Relaxed structures: WTi2SiC4

One point defect at a time was put into WTi2SiC4: C vacancy (next to 2 Si and 2 W); W vacancy (site 2 of 2); Si interstitial. The perfect cell has 32 atoms. Its lattice was held, and the atoms relaxed.

A neutral C vacancy (next to 2 Si and 2 W) in WTi2SiC4 (Pm), 32-atom cell, relaxed in r2SCAN:
31
Lattice="0 -6.4485 0 -5.7648 3.2242 0.0699 0.1293 3.2242 -10.6273" pbc="T T T"
C -2.773 -1.605 -10.471
C -2.773 1.605 -10.471
Ti -4.688 1.624 -9.951
Ti -4.688 4.825 -9.951
Ti -1.758 0 -9.907
Ti -1.797 3.224 -9.896
C -1.718 0 -7.821
C -4.797 1.621 -7.829
C -1.699 3.224 -7.81
C -4.797 4.827 -7.829
Si -5.636 0 -7.514
Ti -2.789 -1.611 -7.327
Ti -2.789 1.611 -7.327
Si -5.662 3.224 -7.216
C -5.637 3.224 -5.311
C -2.84 -1.639 -5.16
C -2.84 1.639 -5.16
Si -3.831 3.224 -4.664
W -0.904 -1.822 -4.626
Si -3.685 0 -4.569
W -0.904 1.822 -4.626
C -3.908 -3.224 -2.78
C -0.972 -4.862 -2.699
C -0.972 -1.587 -2.699
C -3.83 0 -2.716
W -5.68 0 -1.998
Ti -2.911 -1.643 -1.901
Ti -2.911 1.643 -1.901
W -5.691 3.224 -1.913
C -0.036 -3.224 -0.077
C -0.061 0 -0.033

A neutral C vacancy (next to 2 Si and 2 W) in WTi2SiC4 (Pm), 32-atom cell, relaxed in PBEsol:
31
Lattice="0 -6.4227 0 -5.7544 3.2113 0.0742 0.1382 3.2113 -10.5304" pbc="T T T"
C -2.764 -1.602 -10.353
C -2.764 1.602 -10.353
Ti -1.742 0 -9.81
Ti -4.676 1.613 -9.844
Ti -1.772 3.211 -9.794
Ti -4.676 4.81 -9.844
C -1.701 0 -7.752
C -4.776 1.615 -7.747
C -1.683 3.211 -7.722
C -4.776 4.808 -7.747
Si -5.611 0 -7.383
Ti -2.776 -1.605 -7.283
Ti -2.776 1.605 -7.283
Si -5.638 3.211 -7.151
C -5.633 3.211 -5.239
C -2.83 -1.627 -5.126
C -2.83 1.627 -5.126
W -0.897 -1.808 -4.608
W -0.897 1.808 -4.608
Si -3.81 3.211 -4.629
Si -3.692 0 -4.549
C -0.982 -4.833 -2.676
C -3.889 -3.211 -2.743
C -0.982 -1.59 -2.676
C -3.82 0 -2.69
W -5.67 0 -1.974
Ti -2.904 -1.634 -1.871
Ti -2.904 1.634 -1.871
W -5.689 3.211 -1.915
C -0.035 -3.211 -0.07
C -0.062 0 -0.045

A neutral W vacancy (site 2 of 2) in WTi2SiC4 (Pm), 32-atom cell, relaxed in r2SCAN:
31
Lattice="0 -6.4485 0 -5.7648 3.2242 0.0699 0.1293 3.2242 -10.6273" pbc="T T T"
C -2.807 1.635 -10.535
C -2.807 4.813 -10.535
C 0.049 0 -10.417
Ti -1.813 0 -9.882
Ti -4.729 1.641 -9.916
Ti -1.8 3.224 -9.948
Ti -4.729 4.808 -9.916
C -1.728 0 -7.81
C -4.779 1.597 -7.818
C -1.7 3.224 -7.849
C -4.779 4.852 -7.818
Ti -2.793 -1.619 -7.299
Ti -2.793 1.619 -7.299
Si -5.65 3.224 -7.334
Si -5.636 0 -7.247
C -5.6 0 -5.266
C -5.604 3.224 -5.314
C -2.87 -1.624 -5.157
C -2.87 1.624 -5.157
W -0.903 -1.6 -4.648
Si -3.766 0 -4.554
W -0.903 1.6 -4.648
Si -3.792 3.224 -4.618
C -0.898 -4.85 -2.774
C -0.898 -1.598 -2.774
C -3.892 -3.224 -2.742
C -3.701 0 -2.726
Ti -2.864 -1.566 -1.991
Ti -2.864 1.566 -1.991
W -5.738 3.224 -2.038
C -0.048 0 -0.168

A neutral W vacancy (site 2 of 2) in WTi2SiC4 (Pm), 32-atom cell, relaxed in PBEsol:
31
Lattice="0 -6.4227 0 -5.7544 3.2113 0.0742 0.1382 3.2113 -10.5304" pbc="T T T"
C -2.797 1.628 -10.426
C -2.797 4.794 -10.426
C 0.051 0 -10.337
Ti -1.783 3.211 -9.856
Ti -1.804 0 -9.793
Ti -4.712 1.633 -9.828
Ti -4.712 4.79 -9.828
C -1.685 3.211 -7.776
C -1.718 0 -7.74
C -4.756 1.591 -7.748
C -4.756 4.832 -7.748
Si -5.629 3.211 -7.278
Ti -2.779 -1.614 -7.246
Si -5.611 0 -7.181
Ti -2.779 1.614 -7.246
C -5.598 3.211 -5.258
C -5.582 0 -5.209
C -2.86 -1.616 -5.109
C -2.86 1.616 -5.109
W -0.9 -1.599 -4.611
W -0.9 1.599 -4.611
Si -3.783 3.211 -4.578
Si -3.754 0 -4.505
C -0.894 -4.803 -2.73
C -3.884 -3.211 -2.703
C -0.894 -1.62 -2.73
C -3.708 0 -2.672
W 0.02 0 -2.097
Ti -2.85 -1.566 -1.963
Ti -2.85 1.566 -1.963
C -0.05 0 -0.159

A neutral Si interstitial in WTi2SiC4 (Pm), 32-atom cell, relaxed in r2SCAN:
33
Lattice="0 -6.4485 0 -5.7648 3.2242 0.0699 0.1293 3.2242 -10.6273" pbc="T T T"
C -2.397 -1.48 -10.407
C -3.345 2.02 -10.43
C -5.526 0.149 -10.275
Ti -4.522 4.816 -9.94
Ti -1.743 3.126 -9.832
Ti -1.997 0.351 -9.698
Si -4.339 1.058 -9.272
C -4.749 4.707 -7.831
C -1.622 -0.016 -7.681
C -1.659 3.118 -7.742
C -4.747 1.466 -7.556
Ti -2.735 -1.672 -7.351
Si -5.575 3.143 -7.151
Si -5.623 -0.186 -7.108
Ti -2.691 1.542 -7.031
C -2.842 -1.749 -5.243
C -5.485 3.141 -5.244
C -5.537 -0.21 -5.144
C -2.73 1.53 -4.92
W -0.86 -1.703 -4.766
Si -3.667 -0.152 -4.597
Si -3.703 3.16 -4.51
W -0.782 1.429 -4.315
C -1.112 -1.276 -2.953
C -3.746 -0.117 -2.746
C -3.852 -3.214 -2.616
W -5.639 0.239 -2.417
C -0.763 -4.879 -2.347
Ti -2.878 1.541 -1.911
Ti -2.817 -1.632 -1.707
W -5.603 2.908 -1.664
C -0.636 -2.25 -0.545
Ti -0.405 -4.398 -0.39

A neutral Si interstitial in WTi2SiC4 (Pm), 32-atom cell, relaxed in PBEsol:
33
Lattice="0 -6.4227 0 -5.7544 3.2113 0.0742 0.1382 3.2113 -10.5304" pbc="T T T"
C -2.375 -1.456 -10.268
C -3.346 2.024 -10.338
C -5.509 0.153 -10.157
Ti -4.492 4.774 -9.86
Ti -1.727 3.118 -9.748
Ti -1.942 0.384 -9.594
Si -4.294 1.022 -9.16
C -4.748 4.681 -7.78
C -1.646 3.102 -7.661
C -1.606 -0.024 -7.581
C -4.708 1.425 -7.439
Ti -2.729 -1.666 -7.341
Si -5.535 3.111 -7.096
Si -5.611 -0.212 -7.014
Ti -2.664 1.528 -6.929
C -2.869 -1.752 -5.225
C -5.444 3.121 -5.211
C -5.564 -0.254 -5.006
W -0.874 -1.689 -4.834
C -2.728 1.492 -4.821
Si -3.67 -0.184 -4.547
Si -3.694 3.137 -4.465
W -0.795 1.329 -4.235
C -1.11 -1.168 -3.024
C -3.76 -0.11 -2.686
C -3.853 -3.182 -2.571
W -5.673 0.267 -2.488
C -0.75 -4.834 -2.275
Ti -2.865 1.55 -1.884
Ti -2.772 -1.614 -1.685
W -5.605 2.915 -1.634
C -0.632 -2.191 -0.622
Ti -0.38 -4.348 -0.357
